Magnetic moments of HoV6Pb4Si2 (P6/mmm)

The starting structure is that of SmMn6Sn4Ge2 (P6/mmm), with Sm replaced by Ho, Mn replaced by V, Ge replaced by Si, and Sn replaced by Pb.

VASP relaxed the atoms and the lattice in PBE, with PBE PAW potentials (Si, V_pv, Ho_3, Pb_d), a 520 eV cutoff, Gaussian smearing of 0.1 eV and 6×6×3 k-points along the computed cell's own vectors. The spins are collinear and spin–orbit coupling is left out, so no moment has an orbital part. An atom's moment is the part within a sphere round it, so the atoms' moments needn't add up to the cell's.

Computing times, on virtual CPUs of a shared Intel Xeon server
Method | k-points | Work | Runs | Total CPU time
PBE (VASP) | 6×6×3 | 1 cell of 13 atoms, relaxed | 5 | 4.1 h
A total includes any relaxation, mostly from another method's geometry, and further runs for band edges, spin states, other properties or references, whose cells and meshes can differ.

The 4f electrons of Ho are frozen in the core, as in Ho³⁺, so no computed moment includes theirs. By Hund's rules the free ion has 10 μB, from spin and orbit together, and a crystal's field can lower that. The PBE formation energy is against the pure elements, each relaxed by the same method, and has no fitted corrections. In a test on known compounds, such values lay typically 0.05 eV per atom from measured enthalpies, and over 0.18 in one case of ten. It doesn't show whether the crystal is stable against other compounds.

The crystal is hexagonal, P6/mmm (No. 191), with a = 5.456 Å, c = 9.099 Å. These and the sites are of the conventional cell, and the computed one has 13 atoms.

Element | Site | Position | Spin moment in PBE, without the 4f electrons of Ho (μB)
Si | 2c | 1/3, 2/3, 0 | 0.00
V | 6i | 0, 1/2, 0.2237 | 0.00
Ho | 1a | 0, 0, 0 | 0.00
Pb | 2d | 1/3, 2/3, 1/2 | 0.00
Pb | 2e | 0, 0, 0.3291 | 0.00

Property | Method and value
Net spin moment of the 13-atom cell, without the 4f electrons of Ho | PBE gives 0.00 μB
Formation energy | PBE gives −0.100 eV/atom
Volume | PBE gives 18.04 Å³ per atom

In PBE the state given has no atom with a moment of 0.1 μB or more, and no gap or one of under 0.1 eV. Its spins started with sizes of 2.5 μB on V. The crystal was first relaxed from a start with parallel spins, and two other patterns of signs were then tried at that geometry. Both ended with much the same moments as the first. An order that wasn't tried may lie lower. The relaxation kept the symmetry of the atoms and their starting spins. Any distortions of under 0.02 Å were then averaged out.